Relaxed structures: MgRh2Al

One point defect at a time was put into MgRh2Al: Mg vacancy; C interstitial; O interstitial. The perfect cell has 32 atoms. Its lattice was held, and the atoms relaxed.

A neutral Mg vacancy in MgRh2Al (Fm-3m), 32-atom cell, relaxed in r2SCAN:
{"group": "Fm-3m", "cell": {"a": 12.084}, "sites": [["Al", "8c", 0.25, 0.25, 0.25], ["Al", "24e", 0, 0, 0.2486], ["Mg", "4b", 0, 0, 0.5], ["Mg", "24d", 0, 0.25, 0.25], ["Rh", "32f", 0.1218, 0.1218, 0.1218], ["Rh", "32f", 0.1248, 0.1248, 0.3752]]}

A neutral Mg vacancy in MgRh2Al (Fm-3m), 32-atom cell, relaxed in PBEsol:
{"group": "Fm-3m", "cell": {"a": 12.057}, "sites": [["Al", "8c", 0.25, 0.25, 0.25], ["Al", "24e", 0, 0, 0.2487], ["Mg", "4b", 0, 0, 0.5], ["Mg", "24d", 0, 0.25, 0.25], ["Rh", "32f", 0.1215, 0.1215, 0.1215], ["Rh", "32f", 0.1248, 0.1248, 0.3752]]}

A neutral C interstitial in MgRh2Al (Fm-3m), 32-atom cell, relaxed in r2SCAN:
{"group": "I4mm", "cell": {"a": 8.544, "c": 12.084}, "sites": [["Al", "2a", 0, 0, 0.2425], ["Al", "2a", 0, 0, 0.7896], ["Al", "4b", 0, 0.5, 0.2472], ["Al", "8c", 0.2485, 0.2485, 0.9956], ["C", "2a", 0, 0, 0.6295], ["Mg", "2a", 0, 0, 0.0066], ["Mg", "2a", 0, 0, 0.4632], ["Mg", "4b", 0, 0.5, 0.0007], ["Mg", "8c", 0.2499, 0.2499, 0.7483], ["Rh", "8d", 0, 0.237, 0.6201], ["Rh", "8d", 0, 0.2548, 0.1236], ["Rh", "8d", 0, 0.2551, 0.8762], ["Rh", "8d", 0, 0.257, 0.37]]}

A neutral C interstitial in MgRh2Al (Fm-3m), 32-atom cell, relaxed in PBEsol:
{"group": "I4mm", "cell": {"a": 8.525, "c": 12.057}, "sites": [["Al", "2a", 0, 0, 0.2424], ["Al", "2a", 0, 0, 0.7895], ["Al", "4b", 0, 0.5, 0.247], ["Al", "8c", 0.2487, 0.2487, 0.9957], ["C", "2a", 0, 0, 0.6288], ["Mg", "2a", 0, 0, 0.0064], ["Mg", "2a", 0, 0, 0.4626], ["Mg", "4b", 0, 0.5, 0.0011], ["Mg", "8c", 0.2496, 0.2496, 0.7483], ["Rh", "8d", 0, 0.2365, 0.6202], ["Rh", "8d", 0, 0.2548, 0.1237], ["Rh", "8d", 0, 0.2555, 0.8764], ["Rh", "8d", 0, 0.2575, 0.3699]]}

A neutral O interstitial in MgRh2Al (Fm-3m), 32-atom cell, relaxed in r2SCAN:
{"group": "I4mm", "cell": {"a": 8.544, "c": 12.084}, "sites": [["Al", "2a", 0, 0, 0.2154], ["Al", "2a", 0, 0, 0.7492], ["Al", "4b", 0, 0.5, 0.2466], ["Al", "8c", 0.2483, 0.2483, 0.9998], ["Mg", "2a", 0, 0, 0.5162], ["Mg", "2a", 0, 0, 0.9914], ["Mg", "4b", 0, 0.5, 0.4969], ["Mg", "8c", 0.2485, 0.2485, 0.7456], ["O", "2a", 0, 0, 0.3606], ["Rh", "8d", 0, 0.2521, 0.8718], ["Rh", "8d", 0, 0.2528, 0.1209], ["Rh", "8d", 0, 0.2529, 0.6223], ["Rh", "8d", 0, 0.255, 0.3722]]}

A neutral O interstitial in MgRh2Al (Fm-3m), 32-atom cell, relaxed in PBEsol:
{"group": "I4mm", "cell": {"a": 8.525, "c": 12.057}, "sites": [["Al", "2a", 0, 0, 0.2147], ["Al", "2a", 0, 0, 0.7493], ["Al", "4b", 0, 0.5, 0.2467], ["Al", "8c", 0.2485, 0.2485, 0.9996], ["Mg", "2a", 0, 0, 0.5168], ["Mg", "2a", 0, 0, 0.9912], ["Mg", "4b", 0, 0.5, 0.4968], ["Mg", "8c", 0.249, 0.249, 0.7457], ["O", "2a", 0, 0, 0.3607], ["Rh", "8d", 0, 0.2524, 0.8717], ["Rh", "8d", 0, 0.2531, 0.6227], ["Rh", "8d", 0, 0.2531, 0.1206], ["Rh", "8d", 0, 0.2543, 0.3724]]}
